Relaxed structures from a DFT study of interstitial P in Ga2O3 (R-3c)

They can include metastable forms and reference structures, such as a clean host or a free molecule. Learned potentials proposed many of the starting structures, and made any amorphous part.

A periodic cell (Ga76O114P, charge +2, atomic moments summing to 0.7 μB), relaxed in r2SCAN:
191
Lattice="7.4783 10.0743 4.4812 12.4638 -1.4392 -4.4812 -4.9855 11.5135 -4.4812" pbc="T T T"
O 8.234 8.514 -7.843
O 5.749 10.22 -7.842
O 8.46 11.515 -7.844
Ga 7.487 10.076 -7.012
Ga 7.468 7.213 -6.432
Ga 4.994 11.495 -6.429
Ga 9.971 11.516 -6.426
O 11.423 5.86 -5.737
O 9.226 4.452 -5.612
O 6.513 5.756 -5.609
O 4.247 7.072 -5.6
O 9.203 7.097 -5.616
O 1.728 8.752 -5.604
O 6.724 8.771 -5.599
O 11.702 8.791 -5.61
O 4.002 10.069 -5.607
O 8.989 10.086 -5.596
O 1.735 11.38 -5.605
O 6.722 11.37 -5.599
O 11.71 11.395 -5.603
O 4.228 13.055 -5.584
O 9.239 13.084 -5.564
O 11.512 14.406 -5.582
O 6.46 14.312 -5.503
O 9.307 15.709 -5.503
Ga 7.486 4.31 -4.779
Ga 4.991 8.636 -4.78
Ga -0.016 8.657 -4.8
Ga 9.975 8.655 -4.778
Ga 2.481 12.944 -4.776
Ga 12.481 12.947 -4.774
Ga 7.506 12.877 -4.736
Ga 10.027 17.333 -4.739
Ga 12.451 1.366 -4.262
Ga 9.916 5.81 -4.258
Ga 5.019 5.756 -4.203
Ga -2.504 10.102 -4.202
Ga 2.498 10.081 -4.198
Ga 7.478 10.05 -4.181
Ga 12.463 10.075 -4.196
Ga 12.488 18.722 -4.185
Ga 4.963 14.357 -4.116
Ga 10.016 14.391 -4.114
P 12.467 4.319 -3.5
O 8.47 0.007 -3.361
O 10.744 1.347 -3.368
O 8.24 3.002 -3.359
O 5.985 4.314 -3.367
O 3.281 5.61 -3.421
O 8.236 5.627 -3.363
O 5.751 7.325 -3.363
O 10.753 7.296 -3.366
O 3.482 8.643 -3.377
O 8.472 8.624 -3.359
O 13.439 8.636 -3.359
O -1.51 8.67 -3.42
O 5.744 9.938 -3.361
O 10.731 9.935 -3.361
O 0.758 9.958 -3.374
O 3.244 11.641 -3.368
O 13.218 11.639 -3.366
O -1.74 11.661 -3.367
O 0.98 12.96 -3.367
O -1.732 14.27 -3.357
O 8.233 14.29 -3.383
O 13.228 14.259 -3.366
O 5.77 15.95 -3.385
O 15.705 15.966 -3.375
O 8.438 17.254 -3.385
O 13.452 17.277 -3.362
O 10.737 18.591 -3.352
O 13.247 2.881 -3.27
O 10.832 4.363 -3.27
O 13.323 5.713 -3.271
O 0.754 7.296 -3.345
O 8.241 11.631 -3.35
O 5.972 12.93 -3.324
O 10.966 12.942 -3.346
O 3.234 14.258 -3.347
O 10.747 15.978 -3.325
Ga -2.507 7.241 -2.611
Ga 2.542 7.187 -2.615
Ga 9.916 2.829 -2.458
Ga 5.017 2.874 -2.542
Ga 15.031 2.857 -2.454
Ga 7.478 7.189 -2.533
Ga 12.451 7.272 -2.458
Ga -0.008 11.543 -2.545
Ga 4.973 11.498 -2.533
Ga 9.984 11.504 -2.528
Ga 14.938 11.493 -2.54
Ga 2.481 15.828 -2.529
Ga 7.48 15.831 -2.487
Ga 12.486 15.829 -2.533
Ga 9.977 20.162 -2.531
Ga 2.555 4.26 -1.994
Ga 5.006 8.64 -1.953
Ga 0.021 8.719 -1.995
Ga 17.366 12.929 -1.994
Ga 4.984 0.013 -1.944
Ga 7.482 4.318 -1.947
Ga 9.954 8.643 -1.944
Ga 14.956 8.636 -1.945
Ga 2.484 12.944 -1.949
Ga 7.47 12.931 -1.928
Ga 12.478 12.948 -1.947
Ga 0.018 17.286 -1.948
Ga 4.974 17.291 -1.931
Ga 9.996 17.272 -1.932
O -0.813 4.084 -1.257
O 1.858 5.89 -1.258
Ga 0.002 5.757 -1.214
O 4.23 1.581 -1.125
O 1.505 2.885 -1.132
O 6.508 2.874 -1.122
O 4.256 4.183 -1.129
O 9.206 4.17 -1.085
Ga 12.466 4.318 -1.092
O 6.735 5.883 -1.116
O 16.71 5.894 -1.12
O 4.04 7.192 -1.137
O 8.981 7.205 -1.119
O 13.967 7.216 -1.085
O 1.738 8.497 -1.132
O 6.728 8.502 -1.12
O 11.688 8.524 -1.102
O 16.686 8.499 -1.117
O 4.222 10.194 -1.127
O 9.213 10.213 -1.124
O 14.194 10.2 -1.12
O 1.504 11.508 -1.127
O 6.495 11.497 -1.118
O 11.483 11.519 -1.122
O 16.452 11.494 -1.129
O 4.214 12.81 -1.137
O 9.211 12.839 -1.121
O 14.212 12.818 -1.126
O 1.745 14.522 -1.124
O 6.722 14.518 -1.126
O 11.729 14.515 -1.138
O 4.023 15.83 -1.121
O 8.996 15.832 -1.126
O 1.748 17.142 -1.124
O 6.722 17.144 -1.127
O 4.218 18.852 -1.118
O 6.495 20.168 -1.136
O 11.661 5.963 -1.022
Ga 2.497 1.451 -0.297
Ga 5.003 5.744 -0.298
Ga 9.895 5.774 -0.257
Ga 2.483 10.075 -0.297
Ga 7.477 10.07 -0.299
Ga 12.466 10.093 -0.29
Ga 17.434 10.066 -0.299
Ga 4.974 14.365 -0.319
Ga 10.002 14.397 -0.318
Ga 2.492 18.718 -0.296
Ga 2.569 7.223 0.218
Ga 7.478 15.832 0.231
Ga 4.985 2.882 0.287
Ga 7.461 7.209 0.298
Ga 4.968 11.489 0.279
Ga 9.977 11.509 0.286
Ga 14.961 11.511 0.288
Ga 2.488 15.836 0.286
Ga 12.446 7.236 0.366
O 5.733 4.452 1.12
O 3.437 5.753 1.113
O 8.449 5.758 1.13
O 5.728 7.064 1.12
O 3.251 8.767 1.118
O 8.229 8.769 1.118
O 13.225 8.782 1.135
O 5.964 10.071 1.117
O 10.954 10.082 1.116
O 3.237 11.374 1.115
O 8.239 11.377 1.104
O 13.228 11.383 1.117
O 5.713 13.066 1.06
O 10.74 13.077 1.109
O 3.464 14.388 1.108
O 8.437 14.412 1.136
O 5.771 15.714 1.139
O 10.706 7.075 1.157
Ga 4.985 8.644 1.947
Ga 9.961 8.655 1.948
Ga 7.45 12.92 1.867
Ga 7.476 10.061 2.526
O 6.705 11.619 3.344
O 6.496 8.636 3.36
O 9.211 9.959 3.354

A periodic cell (Ga76O114P, charge +4, atomic moments summing to 0.7 μB), relaxed in r2SCAN:
191
Lattice="7.4783 10.0743 4.4812 12.4638 -1.4392 -4.4812 -4.9855 11.5135 -4.4812" pbc="T T T"
O 8.235 8.518 -7.84
O 5.739 10.216 -7.85
O 8.448 11.534 -7.845
Ga 7.482 10.082 -7.015
Ga 7.466 7.218 -6.431
Ga 4.972 11.485 -6.434
Ga 9.98 11.534 -6.435
O 9.242 4.47 -5.6
O 6.521 5.76 -5.608
O 11.491 5.829 -5.644
O 4.254 7.064 -5.597
O 9.224 7.104 -5.627
O 1.7 8.711 -5.606
O 6.725 8.773 -5.601
O 11.693 8.803 -5.608
O 3.983 10.051 -5.614
O 8.985 10.111 -5.599
O 1.723 11.363 -5.603
O 6.704 11.363 -5.608
O 11.713 11.404 -5.61
O 4.234 13.057 -5.586
O 9.221 13.112 -5.612
O 6.504 14.337 -5.577
O 11.508 14.412 -5.585
O 9.263 15.735 -5.577
Ga 7.481 15.829 -5.061
Ga 7.491 4.318 -4.78
Ga 4.996 8.634 -4.78
Ga -0.034 8.697 -4.801
Ga 9.964 8.683 -4.78
Ga 2.474 12.938 -4.784
Ga 7.493 12.872 -4.791
Ga 12.49 12.948 -4.782
Ga 10.035 17.324 -4.79
Ga 12.429 1.363 -4.26
Ga 9.925 5.828 -4.259
Ga 5.021 5.757 -4.197
Ga -2.506 10.109 -4.195
Ga 2.5 10.075 -4.199
Ga 7.475 10.062 -4.184
Ga 12.468 10.072 -4.192
Ga 4.956 14.332 -4.153
Ga 10.041 14.4 -4.153
Ga 12.481 18.715 -4.189
P 12.465 4.319 -3.786
O 8.216 14.383 -3.485
O 5.854 15.921 -3.484
O 8.37 17.198 -3.481
O 8.461 0.005 -3.358
O 10.741 1.341 -3.37
O 8.278 3.011 -3.37
O 5.991 4.313 -3.37
O 3.26 5.599 -3.398
O 8.258 5.63 -3.365
O 5.751 7.325 -3.36
O 10.748 7.302 -3.37
O 3.476 8.638 -3.378
O 8.471 8.636 -3.368
O 13.425 8.602 -3.37
O -1.491 8.661 -3.399
O 0.758 9.922 -3.369
O 5.742 9.941 -3.365
O 10.731 9.947 -3.358
O 3.241 11.641 -3.374
O 13.222 11.642 -3.371
O -1.741 11.67 -3.369
O 8.241 11.671 -3.364
O 0.978 12.957 -3.372
O 10.961 12.956 -3.354
O -1.757 14.3 -3.369
O 3.246 14.258 -3.354
O 13.231 14.26 -3.372
O 15.713 15.968 -3.377
O 13.452 17.278 -3.363
O 10.704 18.575 -3.365
O 13.162 3.022 -3.314
O 10.993 4.365 -3.314
O 13.241 5.572 -3.315
O 0.738 7.186 -3.253
O 5.982 12.933 -3.338
O 10.739 15.987 -3.338
Ga 2.566 7.191 -2.58
Ga -2.522 7.265 -2.581
Ga 9.963 2.831 -2.462
Ga 5.016 2.878 -2.544
Ga 15.007 2.896 -2.462
Ga 7.483 7.193 -2.537
Ga 12.428 7.232 -2.464
Ga -0.008 11.541 -2.546
Ga 4.967 11.494 -2.538
Ga 9.985 11.524 -2.537
Ga 14.94 11.495 -2.543
Ga 2.496 15.819 -2.536
Ga 12.494 15.831 -2.539
Ga 9.96 20.158 -2.54
Ga 7.478 15.834 -2.434
Ga 4.975 0.025 -1.953
Ga 7.493 4.306 -1.957
Ga 5.009 8.642 -1.954
Ga 14.939 8.636 -1.953
Ga 9.953 8.666 -1.952
Ga 2.479 12.936 -1.956
Ga 12.488 12.953 -1.953
Ga 0.039 17.274 -1.952
Ga 2.569 4.259 -1.945
Ga 0.016 8.73 -1.944
Ga 7.453 12.904 -1.946
Ga 17.36 12.922 -1.942
Ga 4.956 17.321 -1.948
Ga 10.028 17.277 -1.945
Ga -0.002 5.755 -1.808
O -0.822 4.158 -1.161
O 1.795 5.846 -1.163
O 4.22 1.594 -1.131
O 1.482 2.893 -1.12
O 6.513 2.871 -1.129
O 4.271 4.187 -1.126
O 9.238 4.172 -1.131
O 6.756 5.878 -1.12
O 11.663 5.909 -1.095
O 16.725 5.884 -1.128
O 4.033 7.174 -1.148
O 8.982 7.225 -1.128
O 13.952 7.189 -1.131
O 1.742 8.473 -1.12
O 6.727 8.502 -1.123
O 11.684 8.518 -1.104
O 16.67 8.486 -1.12
O 4.218 10.188 -1.127
O 9.204 10.238 -1.133
O 14.185 10.2 -1.127
O 1.5 11.497 -1.133
O 6.481 11.498 -1.116
O 11.471 11.54 -1.121
O 16.447 11.483 -1.126
O 4.21 12.795 -1.135
O 14.225 12.824 -1.132
O 9.184 12.886 -1.124
O 1.766 14.524 -1.121
O 6.709 14.51 -1.139
O 11.744 14.523 -1.135
O 4.076 15.832 -1.123
O 9.01 15.828 -1.139
O 1.774 17.138 -1.131
O 6.718 17.163 -1.14
O 4.222 18.865 -1.116
O 6.48 20.183 -1.135
Ga 2.487 1.453 -0.298
Ga 5.031 5.745 -0.299
Ga 9.899 5.787 -0.311
Ga 17.419 10.048 -0.3
Ga 2.486 10.066 -0.298
Ga 7.469 10.069 -0.3
Ga 12.459 10.102 -0.3
Ga 4.954 14.335 -0.319
Ga 10.038 14.395 -0.316
Ga 2.492 18.726 -0.296
Ga 7.479 15.834 0.112
Ga 2.579 7.203 0.221
Ga 4.98 2.883 0.291
Ga 7.471 7.209 0.294
Ga 12.429 7.254 0.327
Ga 4.964 11.488 0.284
Ga 9.967 11.511 0.283
Ga 14.963 11.52 0.292
Ga 2.494 15.843 0.285
O 5.743 4.449 1.123
O 8.48 5.741 1.116
O 3.444 5.754 1.112
O 5.738 7.06 1.112
O 10.703 7.066 1.142
O 3.238 8.747 1.116
O 8.229 8.77 1.115
O 13.217 8.774 1.127
O 5.96 10.072 1.12
O 10.951 10.087 1.109
O 3.23 11.37 1.113
O 8.233 11.383 1.101
O 13.224 11.389 1.11
O 5.71 13.09 1.083
O 10.707 13.096 1.113
O 3.496 14.408 1.114
O 8.344 14.481 1.231
O 5.876 15.759 1.231
Ga 4.981 8.637 1.944
Ga 9.959 8.663 1.943
Ga 7.435 12.893 1.901
Ga 7.472 10.056 2.526
O 6.692 11.632 3.334
O 6.493 8.638 3.358
O 9.204 9.966 3.355

A periodic cell (Ga32O48P, charge +5), relaxed in r2SCAN:
81
Lattice="-4.9855 -8.6352 0 -9.971 0 0 -4.9855 -2.8784 -8.9624" pbc="T T T"
Ga -14.988 -8.628 -8.686
Ga -9.951 -8.613 -8.686
Ga -7.469 -4.346 -8.687
Ga -12.466 -4.319 -8.423
O -14.036 -10.147 -7.965
O -11.743 -8.677 -7.963
O -6.632 -2.762 -7.962
O -9.063 -10.045 -7.765
O -16.703 -8.781 -7.843
O -14.19 -7.143 -7.763
O -9.228 -7.049 -7.841
O -6.48 -5.756 -7.841
O -11.418 -5.72 -7.796
O -14.203 -4.522 -7.797
O -9.154 -4.397 -7.767
O -11.774 -2.712 -7.797
Ga -7.48 -7.196 -7.054
Ga -12.421 -7.127 -7.076
Ga -4.949 -2.95 -7.077
Ga -10.053 -2.876 -7.077
Ga -12.467 -10.074 -6.932
Ga -17.456 -10.055 -6.41
Ga -14.972 -5.771 -6.407
Ga -9.952 -5.761 -6.408
O -15.666 -10.242 -5.579
O -8.208 -8.498 -5.595
O -15.962 -7.177 -5.595
O -11.011 -7.218 -5.578
O -13.218 -5.941 -5.6
O -8.241 -5.915 -5.595
O -10.684 -4.16 -5.602
O -5.734 -4.127 -5.578
O -13.495 -2.852 -5.6
O -11.063 -10.041 -5.471
O -13.196 -8.876 -5.471
O -8.153 -2.673 -5.471
Ga -15.054 -8.607 -4.802
Ga -9.9 -8.565 -4.8
Ga -7.455 -4.416 -4.801
Ga -12.465 -4.317 -4.783
P -7.48 -1.44 -4.481
Ga -7.48 -7.196 -4.178
Ga -12.49 -7.099 -4.161
Ga -10.046 -2.95 -4.162
Ga -4.891 -2.907 -4.159
O -11.791 -8.842 -3.49
O -6.748 -2.64 -3.491
O -8.882 -1.475 -3.49
O -6.45 -8.661 -3.361
O -14.21 -7.387 -3.383
O -9.261 -7.353 -3.36
O -11.705 -5.599 -3.367
O -6.726 -5.573 -3.361
O -8.935 -4.296 -3.383
O -3.983 -4.337 -3.367
O -11.737 -3.016 -3.366
O -4.279 -1.272 -3.382
Ga -9.993 -5.753 -2.553
Ga -4.973 -5.742 -2.553
Ga -2.489 -1.459 -2.552
Ga -7.48 -1.439 -2.029
Ga -14.998 -8.563 -1.883
Ga -9.892 -8.638 -1.885
Ga -7.524 -4.386 -1.886
Ga -12.466 -4.318 -1.907
O -8.172 -8.801 -1.165
O -10.791 -7.116 -1.195
O -5.743 -6.991 -1.165
O -8.527 -5.793 -1.165
O -5.755 -4.37 -1.199
O -10.883 -1.469 -1.195
O -13.466 -5.758 -1.119
O -10.718 -4.464 -1.12
O -3.242 -2.733 -1.119
O -13.315 -8.751 -0.999
O -8.203 -2.836 -0.998
O -5.909 -1.367 -0.998
Ga -7.481 -7.194 -0.538
Ga -12.475 -7.168 -0.275
Ga -9.994 -2.901 -0.274
Ga -4.957 -2.885 -0.276

A periodic cell (Ga32O48P, charge +5), relaxed in HSE06:
81
Lattice="-4.9855 -8.6352 0 -9.971 0 0 -4.9855 -2.8784 -8.9624" pbc="T T T"
Ga -9.962 -8.665 -8.68
Ga -12.491 -4.311 -8.68
Ga -7.457 -4.297 -8.68
Ga -14.954 -8.636 -8.424
O -9.127 -7.079 -7.954
O -11.537 -5.827 -7.954
O -9.247 -4.366 -7.953
O -8.969 -10.076 -7.844
O -13.912 -10.035 -7.799
O -16.688 -8.839 -7.798
O -11.649 -8.71 -7.766
O -14.265 -7.033 -7.797
O -6.57 -5.736 -7.77
O -14.208 -4.465 -7.843
O -11.689 -2.824 -7.768
O -6.732 -2.73 -7.843
Ga -7.438 -7.274 -7.081
Ga -12.549 -7.192 -7.081
Ga -4.985 -2.88 -7.055
Ga -9.923 -2.807 -7.081
Ga -9.97 -5.759 -6.926
Ga -17.458 -10.092 -6.409
Ga -12.443 -10.076 -6.409
Ga -14.964 -5.741 -6.409
O -15.705 -10.26 -5.6
O -10.731 -10.23 -5.598
O -13.178 -8.478 -5.6
O -8.224 -8.45 -5.577
O -15.985 -7.175 -5.601
O -13.172 -5.925 -5.578
O -5.718 -4.184 -5.597
O -13.461 -2.863 -5.596
O -8.513 -2.9 -5.577
O -10.638 -6.99 -5.465
O -8.569 -5.721 -5.466
O -10.703 -4.566 -5.465
Ga -9.945 -8.736 -4.802
Ga -14.956 -8.636 -4.776
Ga -12.562 -4.292 -4.8
Ga -7.404 -4.245 -4.801
P -9.969 -5.758 -4.481
Ga -12.536 -7.269 -4.161
Ga -7.378 -7.224 -4.161
Ga -4.984 -2.88 -4.186
Ga -9.995 -2.78 -4.159
O -9.236 -6.948 -3.496
O -11.37 -5.794 -3.495
O -9.301 -4.524 -3.497
O -6.479 -8.653 -3.365
O -11.427 -8.616 -3.384
O -14.222 -7.331 -3.364
O -6.767 -5.591 -3.383
O -3.955 -4.34 -3.36
O -11.716 -3.066 -3.384
O -6.762 -3.037 -3.361
O -9.209 -1.285 -3.364
O -4.235 -1.255 -3.361
Ga -4.976 -5.775 -2.553
Ga -7.497 -1.44 -2.553
Ga -2.482 -1.424 -2.552
Ga -9.971 -5.76 -2.035
Ga -10.017 -8.711 -1.879
Ga -14.955 -8.637 -1.906
Ga -7.393 -4.325 -1.882
Ga -12.502 -4.243 -1.881
O -8.251 -8.693 -1.192
O -13.371 -5.781 -1.192
O -5.676 -4.484 -1.164
O -8.292 -2.807 -1.196
O -3.253 -2.678 -1.163
O -6.028 -1.482 -1.162
O -13.208 -8.787 -1.118
O -5.732 -7.052 -1.118
O -10.972 -1.44 -1.118
O -10.694 -7.152 -1.008
O -8.405 -5.69 -1.007
O -10.814 -4.437 -1.008
Ga -4.986 -2.882 -0.537
Ga -12.484 -7.219 -0.281
Ga -7.449 -7.205 -0.281
Ga -9.979 -2.852 -0.282

A periodic cell (Ga32O48P, charge +4, net moment 1 μB), relaxed in HSE06:
81
Lattice="-4.9855 -8.6352 0 -9.971 0 0 -4.9855 -2.8784 -8.9624" pbc="T T T"
Ga -7.477 -4.321 -8.948
Ga -14.987 -8.668 -8.626
Ga -9.929 -8.648 -8.626
Ga -12.474 -4.279 -8.624
O -11.747 -8.659 -7.906
O -14.095 -7.083 -7.903
O -11.548 -5.841 -7.901
O -13.943 -10.078 -7.837
O -8.981 -10.075 -7.837
O -16.696 -8.772 -7.836
O -9.231 -7.038 -7.836
O -6.589 -5.663 -7.761
O -14.217 -4.475 -7.835
O -9.081 -4.414 -7.759
O -6.76 -2.873 -7.763
O -11.714 -2.741 -7.836
Ga -7.493 -7.246 -7.045
Ga -4.937 -2.868 -7.047
Ga -10.007 -2.844 -7.045
Ga -12.465 -7.198 -6.768
Ga -17.45 -10.076 -6.419
Ga -12.492 -10.007 -6.404
Ga -14.882 -5.768 -6.405
Ga -10.02 -5.819 -6.404
Ga -7.482 -4.321 -6.344
O -15.706 -10.187 -5.614
O -10.75 -10.215 -5.634
O -8.256 -8.515 -5.614
O -15.933 -7.174 -5.632
O -8.262 -5.908 -5.642
O -10.711 -4.207 -5.633
O -5.716 -4.205 -5.644
O -13.431 -2.895 -5.614
O -8.461 -2.848 -5.641
O -13.228 -8.498 -5.537
O -10.959 -7.211 -5.533
O -13.206 -5.89 -5.536
Ga -9.988 -8.667 -4.762
Ga -14.973 -8.607 -4.763
Ga -12.431 -4.32 -4.763
Ga -7.522 -7.247 -4.259
Ga -4.921 -2.892 -4.26
Ga -9.993 -2.818 -4.259
Ga -12.464 -7.198 -4.027
P -7.478 -4.318 -3.79
O -6.497 -8.609 -3.396
O -9.207 -7.301 -3.357
O -4.029 -4.325 -3.359
O -11.683 -3.022 -3.395
O -9.199 -1.328 -3.357
O -4.254 -1.324 -3.395
O -11.493 -8.682 -3.315
O -14.232 -7.296 -3.315
O -11.666 -5.614 -3.315
O -6.782 -5.619 -3.306
O -8.954 -4.271 -3.306
O -6.699 -3.064 -3.308
Ga -2.493 -1.44 -2.689
Ga -9.954 -5.797 -2.441
Ga -4.961 -5.725 -2.442
Ga -7.52 -1.437 -2.441
Ga -9.999 -8.657 -1.948
Ga -14.96 -8.604 -1.949
Ga -12.433 -4.333 -1.948
O -8.24 -8.77 -1.184
O -3.248 -2.757 -1.183
O -10.949 -1.438 -1.183
O -13.234 -8.769 -1.096
O -10.722 -7.084 -1.097
O -5.77 -7.076 -1.072
O -8.471 -5.779 -1.061
O -13.437 -5.746 -1.097
O -5.72 -4.453 -1.062
O -10.716 -4.425 -1.073
O -8.242 -2.736 -1.06
O -5.949 -1.462 -1.071
Ga -7.478 -4.324 -0.499
Ga -7.513 -7.257 -0.309
Ga -12.465 -7.199 -0.302
Ga -4.921 -2.884 -0.31
Ga -10 -2.824 -0.311

A periodic cell (Ga32O48P, charge +3), relaxed in HSE06:
81
Lattice="-4.9855 -8.6352 0 -9.971 0 0 -4.9855 -2.8784 -8.9624" pbc="T T T"
Ga -7.475 -4.32 -8.844
Ga -14.994 -8.657 -8.635
Ga -9.935 -8.658 -8.636
Ga -12.459 -4.279 -8.632
O -13.963 -10.061 -7.874
O -11.746 -8.653 -7.906
O -14.093 -7.085 -7.902
O -9.233 -7.063 -7.874
O -11.546 -5.838 -7.895
O -14.193 -4.465 -7.874
O -8.98 -10.08 -7.841
O -16.701 -8.77 -7.839
O -6.543 -5.693 -7.786
O -9.122 -4.439 -7.775
O -6.755 -2.81 -7.797
O -11.707 -2.738 -7.837
Ga -7.502 -7.236 -7.068
Ga -4.944 -2.88 -7.073
Ga -9.99 -2.84 -7.067
Ga -12.465 -7.196 -6.779
Ga -17.449 -10.077 -6.404
Ga -12.485 -9.999 -6.446
Ga -14.882 -5.777 -6.445
Ga -10.032 -5.817 -6.443
Ga -7.489 -4.325 -6.03
O -8.285 -6.012 -5.723
O -5.625 -4.17 -5.734
O -8.536 -2.779 -5.724
O -15.723 -10.175 -5.602
O -10.76 -10.21 -5.622
O -8.257 -8.537 -5.601
O -15.925 -7.166 -5.617
O -10.708 -4.218 -5.617
O -13.414 -2.887 -5.603
O -13.229 -8.499 -5.547
O -10.959 -7.211 -5.542
O -13.209 -5.888 -5.546
Ga -9.987 -8.669 -4.768
Ga -14.975 -8.608 -4.768
Ga -12.432 -4.317 -4.767
Ga -7.517 -7.244 -4.257
Ga -4.929 -2.89 -4.26
Ga -9.992 -2.824 -4.257
Ga -12.463 -7.198 -4.033
P -7.479 -4.32 -3.79
O -6.5 -8.613 -3.383
O -9.208 -7.299 -3.357
O -4.034 -4.326 -3.36
O -11.686 -3.017 -3.383
O -9.195 -1.331 -3.356
O -4.251 -1.325 -3.384
O -11.494 -8.678 -3.319
O -14.228 -7.299 -3.319
O -11.671 -5.616 -3.318
O -6.8 -5.642 -3.237
O -8.964 -4.244 -3.236
O -6.671 -3.069 -3.243
Ga -2.494 -1.44 -2.645
Ga -9.949 -5.78 -2.454
Ga -4.978 -5.729 -2.456
Ga -7.507 -1.454 -2.452
Ga -14.956 -8.609 -1.95
Ga -9.997 -8.654 -1.949
Ga -12.438 -4.332 -1.949
O -8.248 -8.786 -1.167
O -3.23 -2.756 -1.163
O -10.957 -1.424 -1.164
O -13.225 -8.768 -1.112
O -10.729 -7.078 -1.113
O -5.761 -7.078 -1.074
O -13.438 -5.754 -1.113
O -8.473 -5.784 -1.056
O -5.718 -4.45 -1.057
O -10.722 -4.429 -1.073
O -8.242 -2.735 -1.051
O -5.947 -1.455 -1.068
Ga -7.479 -4.328 -0.529
Ga -7.51 -7.27 -0.317
Ga -12.465 -7.199 -0.309
Ga -4.911 -2.878 -0.315
Ga -10.01 -2.82 -0.316

A periodic cell (Ga32O48P, charge +2, net moment 1 μB), relaxed in HSE06:
81
Lattice="-4.9855 -8.6352 0 -9.971 0 0 -4.9855 -2.8784 -8.9624" pbc="T T T"
Ga -7.478 -4.32 -8.771
Ga -9.949 -8.655 -8.615
Ga -14.982 -8.646 -8.615
Ga -12.458 -4.292 -8.615
O -13.978 -10.067 -7.861
O -11.723 -8.734 -7.854
O -14.166 -7.068 -7.855
O -9.223 -7.073 -7.859
O -11.5 -5.787 -7.855
O -14.19 -4.451 -7.858
O -8.975 -10.08 -7.835
O -16.702 -8.775 -7.835
O -6.52 -5.729 -7.827
O -9.173 -4.443 -7.822
O -6.738 -2.784 -7.825
O -11.712 -2.734 -7.834
Ga -7.494 -7.223 -7.073
Ga -9.985 -2.852 -7.073
Ga -4.955 -2.881 -7.073
Ga -12.463 -7.197 -6.925
Ga -17.449 -10.077 -6.408
Ga -12.463 -10.002 -6.447
Ga -14.893 -5.798 -6.447
Ga -10.038 -5.796 -6.446
O -8.279 -5.988 -5.726
Ga -7.481 -4.32 -5.706
O -5.637 -4.182 -5.729
O -8.522 -2.793 -5.726
O -15.722 -10.18 -5.599
O -10.737 -10.213 -5.62
O -13.227 -8.492 -5.579
O -8.255 -8.532 -5.6
O -15.937 -7.188 -5.619
O -10.964 -7.212 -5.578
O -13.202 -5.893 -5.579
O -10.72 -4.198 -5.619
O -13.416 -2.886 -5.598
Ga -14.959 -8.617 -4.772
Ga -9.988 -8.65 -4.773
Ga -12.446 -4.327 -4.772
Ga -7.501 -7.268 -4.252
Ga -4.916 -2.863 -4.251
Ga -10.022 -2.826 -4.25
Ga -12.464 -7.197 -4.135
P -7.479 -4.319 -3.504
O -6.49 -8.639 -3.372
O -9.205 -7.294 -3.364
O -4.037 -4.326 -3.365
O -11.714 -3.012 -3.371
O -9.194 -1.334 -3.363
O -4.233 -1.301 -3.372
O -11.479 -8.637 -3.343
O -14.201 -7.33 -3.341
O -6.695 -5.76 -3.275
O -11.711 -5.623 -3.342
O -9.117 -4.276 -3.274
O -6.624 -2.92 -3.275
Ga -2.494 -1.44 -2.589
Ga -10.021 -5.808 -2.465
Ga -4.918 -5.778 -2.466
Ga -7.497 -1.373 -2.465
Ga -9.973 -8.652 -1.945
Ga -14.969 -8.63 -1.946
Ga -12.451 -4.312 -1.945
O -13.232 -8.753 -1.115
O -8.237 -8.778 -1.145
O -10.736 -7.088 -1.117
O -5.737 -7.082 -1.07
O -13.426 -5.756 -1.115
O -10.738 -4.451 -1.071
Ga -7.478 -4.32 -1.107
O -3.241 -2.75 -1.144
O -10.96 -1.436 -1.145
O -5.96 -1.431 -1.069
O -8.501 -5.821 -1.032
O -5.667 -4.458 -1.032
O -8.266 -2.684 -1.032
Ga -7.481 -7.264 -0.278
Ga -12.464 -7.198 -0.302
Ga -4.929 -2.851 -0.277
Ga -10.026 -2.847 -0.279
